Relaxed structures: InGaAlN3

One point defect at a time was put into InGaAlN3: Al vacancy; Al-on-Ga antisite. The perfect cell has 24 atoms. Its lattice was held, and the atoms relaxed.

A neutral Al vacancy in InGaAlN3 (P3m1), 24-atom cell, spin-polarized, relaxed in r2SCAN (VASP):
{"group": "P3m1", "cell": {"a": 6.527, "c": 8.082}, "sites": [["Al", "3d", 0.3299, 0.165, 0.6551], ["Ga", "1c", "2/3", "1/3", 0.3476], ["Ga", "3d", 0.1628, 0.3256, 0.342], ["In", "1a", 0, 0, 0.9913], ["In", "3d", 0.5013, 0.0026, 0.9975], ["N", "1a", 0, 0, 0.7233], ["N", "1b", "1/3", "2/3", 0.3879], ["N", "1c", "2/3", "1/3", 0.1139], ["N", "3d", 0.1657, 0.3314, 0.1046], ["N", "3d", 0.3314, 0.1657, 0.424], ["N", "3d", 0.5249, 0.0497, 0.7367]]}

A neutral Al-on-Ga antisite in InGaAlN3 (P3m1), 24-atom cell, relaxed in r2SCAN (VASP):
{"group": "P3m1", "cell": {"a": 6.527, "c": 8.082}, "sites": [["Al", "1a", 0, 0, 0.3429], ["Al", "1c", "2/3", "1/3", 0.657], ["Al", "3d", 0.1662, 0.3324, 0.6547], ["Ga", "3d", 0.0003, 0.5001, 0.3438], ["In", "1b", "1/3", "2/3", 0.994], ["In", "3d", 0.3316, 0.1658, 0.9969], ["N", "1a", 0, 0, 0.1127], ["N", "1b", "1/3", "2/3", 0.7227], ["N", "1c", "2/3", "1/3", 0.4242], ["N", "3d", 0.0005, 0.5003, 0.106], ["N", "3d", 0.1626, 0.3251, 0.4215], ["N", "3d", 0.333, 0.1665, 0.726]]}

A neutral Al-on-Ga antisite in InGaAlN3 (P3m1), 24-atom cell, relaxed in PBEsol (VASP):
{"group": "P3m1", "cell": {"a": 6.521, "c": 8.066}, "sites": [["Al", "1a", 0, 0, 0.343], ["Al", "1c", "2/3", "1/3", 0.6574], ["Al", "3d", 0.1663, 0.3325, 0.6553], ["Ga", "3d", 0.0003, 0.5001, 0.3437], ["In", "1b", "1/3", "2/3", 0.994], ["In", "3d", 0.3317, 0.1659, 0.9967], ["N", "1a", 0, 0, 0.1117], ["N", "1b", "1/3", "2/3", 0.7235], ["N", "1c", "2/3", "1/3", 0.4233], ["N", "3d", 0.0005, 0.5002, 0.106], ["N", "3d", 0.1631, 0.3262, 0.421], ["N", "3d", 0.333, 0.1665, 0.7264]]}
